Cs2Rb2TlBr5 (C2)

Cs2Rb2TlBr5 was derived from Cs4TlBr5 (I4) by replacing 50% of the Cs by Rb in an ordered pattern.

How was it computed?
The geometry is from PBEsol (our DFT code, 420 eV cutoff) under symmetry constraints. Values from the hybrid HSE06 (our DFT code) and the machine-learned potential MACE-MPA-0 follow a separate relaxation.

Computing times, on virtual CPUs of a shared AMD EPYC server
Method | k-points | One run
PBEsol (our DFT code) | 4×4×4 | 57 s on 1 CPU
r2SCAN (our DFT code) | 4×4×4 | 65 s on 1 CPU
rMGGAC (VASP) | 4×4×4 | not given
HSE12s (our DFT code) | 3×3×3 | 72 s on 2 CPUs
HSE06 (our DFT code) | 3×3×3 | 79 s on 2 CPUs
MACE-MPA-0 | n/a | under 1 s on 1 CPU
One run is the wall time to compute the 10-atom cell from scratch, at fixed geometry with those k-points, plus any analysis of its bands, orbitals and charges, which differs between methods. Semilocal runs correct the energies, forces and stresses of HSE12s (our DFT code) and HSE06 (our DFT code) for a coarse k-mesh, and a single run's time leaves them out.

Spin-orbit coupling is left out of the properties listed below, though the crystal holds Tl. The formation energy's elemental references include the Br2 molecule. The HSE06 k-mesh is coarse, which can put its gap about 0.05 eV off.

Where are the atoms?
data_Cs2Rb2TlBr5
_symmetry_space_group_name_H-M 'C2'
_symmetry_Int_Tables_number 5
_cell_length_a 15.428
_cell_length_b 6.974
_cell_length_c 10.933
_cell_angle_alpha 90
_cell_angle_beta 134.83
_cell_angle_gamma 90
loop_
_atom_site_label
_atom_site_fract_x
_atom_site_fract_y
_atom_site_fract_z
Br1 0 0.9643 0
Br2 0.2831 0.4994 0.1807
Br3 0.0891 0.5011 0.3862
Rb1 0.2956 0.9992 0.1979
Cs1 0.099 0.001 0.401
Tl1 0 0.507 0

What does the calculation predict?
Band gap (eV): PBEsol gives 3.74, HSE06 gives 4.77
Formation energy (eV/atom): PBEsol gives −1.676, HSE06 gives −1.750, MACE-MPA-0 gives −1.722
Volume per atom (Å³): PBEsol gives 41.72, HSE06 gives 44.67, MACE-MPA-0 gives 45.00
Bulk modulus (GPa): PBEsol gives 13, HSE06 gives 11, MACE-MPA-0 gives 11

In PBEsol the gap is nearly direct; the valence edge is mainly Br p and Tl s; the conduction edge is mainly Tl p.

What is known of its stability?
At 0 K, PBEsol finds no imaginary vibration at the zone centre. Its PBEsol energy of mixing from Cs4TlBr5 and Rb4TlBr5 in the I4 structure is +4 meV/atom.